Relaxed structures: TiTaNb2N4

The amount of C in strained TiTaNb2N4 was varied, by putting it in place of one N atom (next to 3 Ta and 3 Ti) in cells of 32 and 8 atoms. In each cell the atoms and the lattice normal to the strained plane relaxed.

TiTaNb2N4 (P3m1), under +1.5% of biaxial strain in the (0001) plane, relaxed in PBE (CP2K):
{"group": "P3m1", "cell": {"a": 2.99, "c": 10.9}, "sites": [["N", "1c", "2/3", "1/3", 0.2521], ["N", "1c", "2/3", "1/3", 0.5048], ["N", "1c", "2/3", "1/3", 0.7477], ["N", "1c", "2/3", "1/3", 0.9955], ["Nb", "1a", 0, 0, 0.125], ["Nb", "1b", "1/3", "2/3", 0.3814], ["Ta", "1b", "1/3", "2/3", 0.8686], ["Ti", "1a", 0, 0, 0.6249]]}

C substituting for N (next to 3 Ta and 3 Ti) in TiTaNb2N4 (P3m1), under +1.5% of biaxial strain in the (0001) plane, 6.25% C, relaxed in PBEsol (our DFT code):
{"group": "P3m1", "cell": {"a": 5.98, "c": 10.734}, "sites": [["C", "1a", 0, 0, 0.7451], ["N", "1a", 0, 0, 0.2521], ["N", "1a", 0, 0, 0.5029], ["N", "1a", 0, 0, 0.9978], ["N", "3d", 0.0008, 0.5004, 0.7467], ["N", "3d", 0.0017, 0.5009, 0.9972], ["N", "3d", 0.5, 0.0001, 0.2522], ["N", "3d", 0.5007, 0.0015, 0.5044], ["Nb", "1b", "1/3", "2/3", 0.3821], ["Nb", "1c", "2/3", "1/3", 0.1246], ["Nb", "3d", 0.1667, 0.3335, 0.1254], ["Nb", "3d", 0.3335, 0.1667, 0.3813], ["Ta", "1b", "1/3", "2/3", 0.869], ["Ta", "3d", 0.333, 0.1665, 0.8673], ["Ti", "1c", "2/3", "1/3", 0.6244], ["Ti", "3d", 0.1662, 0.3324, 0.6262]]}

C substituting for N (next to 3 Ta and 3 Ti) in TiTaNb2N4 (P3m1), under +1.5% of biaxial strain in the (0001) plane, 6.25% C, relaxed in r2SCAN (our DFT code):
{"group": "P3m1", "cell": {"a": 5.98, "c": 10.874}, "sites": [["C", "1a", 0, 0, 0.7452], ["N", "1a", 0, 0, 0.2522], ["N", "1a", 0, 0, 0.5033], ["N", "1a", 0, 0, 0.9971], ["N", "3d", 0, 0.5, 0.2523], ["N", "3d", 0.001, 0.5005, 0.7465], ["N", "3d", 0.0018, 0.5009, 0.9964], ["N", "3d", 0.5007, 0.0015, 0.5051], ["Nb", "1b", "1/3", "2/3", 0.3825], ["Nb", "1c", "2/3", "1/3", 0.1244], ["Nb", "3d", 0.1668, 0.3335, 0.1251], ["Nb", "3d", 0.3336, 0.1668, 0.3815], ["Ta", "1b", "1/3", "2/3", 0.8686], ["Ta", "3d", 0.3329, 0.1665, 0.8669], ["Ti", "1c", "2/3", "1/3", 0.6244], ["Ti", "3d", 0.1656, 0.3312, 0.6269]]}

C substituting for N (next to 3 Ta and 3 Ti) in TiTaNb2N4 (P3m1), under +1.5% of biaxial strain in the (0001) plane, 6.25% C, relaxed in PBE (CP2K):
{"group": "P3m1", "cell": {"a": 5.98, "c": 10.89}, "sites": [["C", "1a", 0, 0, 0.7461], ["N", "1a", 0, 0, 0.2519], ["N", "1a", 0, 0, 0.5032], ["N", "1a", 0, 0, 0.9965], ["N", "3d", 0.0008, 0.5004, 0.7477], ["N", "3d", 0.0017, 0.5009, 0.9959], ["N", "3d", 0.5, 0, 0.252], ["N", "3d", 0.5007, 0.0014, 0.5049], ["Nb", "1b", "1/3", "2/3", 0.3823], ["Nb", "1c", "2/3", "1/3", 0.1241], ["Nb", "3d", 0.1668, 0.3335, 0.1248], ["Nb", "3d", 0.3336, 0.1668, 0.3813], ["Ta", "1b", "1/3", "2/3", 0.8688], ["Ta", "3d", 0.3328, 0.1664, 0.8671], ["Ti", "1c", "2/3", "1/3", 0.6248], ["Ti", "3d", 0.1658, 0.3315, 0.627]]}

C substituting for N (next to 3 Ta and 3 Ti) in TiTaNb2N4 (P3m1), under +1.5% of biaxial strain in the (0001) plane, 25% C, relaxed in PBEsol (our DFT code):
8
Lattice="-1.4951 -2.5896 0 -1.4951 2.5896 0 0 0 -10.7192" pbc="T T T"
N -1.495 0.863 -10.711
Ta 0 0 -9.275
C -1.495 0.863 -7.988
Ti -1.495 -0.863 -6.745
N -1.495 0.863 -5.387
Nb 0 0 -4.091
N -1.495 0.863 -2.702
Nb -1.495 -0.863 -1.337

C substituting for N (next to 3 Ta and 3 Ti) in TiTaNb2N4 (P3m1), under +1.5% of biaxial strain in the (0001) plane, 25% C, relaxed in r2SCAN (our DFT code):
8
Lattice="-1.4951 -2.5896 0 -1.4951 2.5896 0 0 0 -10.8517" pbc="T T T"
N -1.495 0.863 -10.831
Ta 0 0 -9.384
C -1.495 0.863 -8.085
Ti -1.495 -0.863 -6.84
N -1.495 0.863 -5.464
Nb 0 0 -4.144
N -1.495 0.863 -2.735
Nb -1.495 -0.863 -1.35

C substituting for N (next to 3 Ta and 3 Ti) in TiTaNb2N4 (P3m1), under +1.5% of biaxial strain in the (0001) plane, 25% C, relaxed in PBE (CP2K):
8
Lattice="-1.4951 -2.5896 0 -1.4951 2.5896 0 0 0 -10.8715" pbc="T T T"
N -1.495 0.863 -10.849
Ta 0 0 -9.404
C -1.495 0.863 -8.112
Ti -1.495 -0.863 -6.851
N -1.495 0.863 -5.469
Nb 0 0 -4.15
N -1.495 0.863 -2.737
Nb -1.495 -0.863 -1.35
